Relaxed structures: MgGa2GeN4

The Mg and Ge atoms of MgGa2GeN4 were arranged in different patterns on the sites that they share. All patterns used one cell of 16 atoms with 4 of these sites, and the atoms and the lattice relaxed.

MgGa2GeN4 (I-42m), relaxed in HSE06 (VASP):
{"group": "I-42m", "cell": {"a": 4.57, "c": 8.806}, "sites": [["Ga", "4d", 0, 0.5, 0.25], ["Ge", "2b", 0, 0, 0.5], ["Mg", "2a", 0, 0, 0], ["N", "8i", 0.2313, 0.2313, 0.6257]]}

MgGa2GeN4 (Amm2), relaxed in HSE06 (VASP):
{"group": "Amm2", "cell": {"a": 3.184, "b": 6.45, "c": 9.047}, "sites": [["Ga", "4e", 0.5, 0.2334, 0.7323], ["Ge", "2a", 0, 0, 0.4887], ["Mg", "2a", 0, 0, 0.9798], ["N", "2b", 0.5, 0, 0.3617], ["N", "2b", 0.5, 0, 0.8517], ["N", "4d", 0, 0.2364, 0.6051]]}
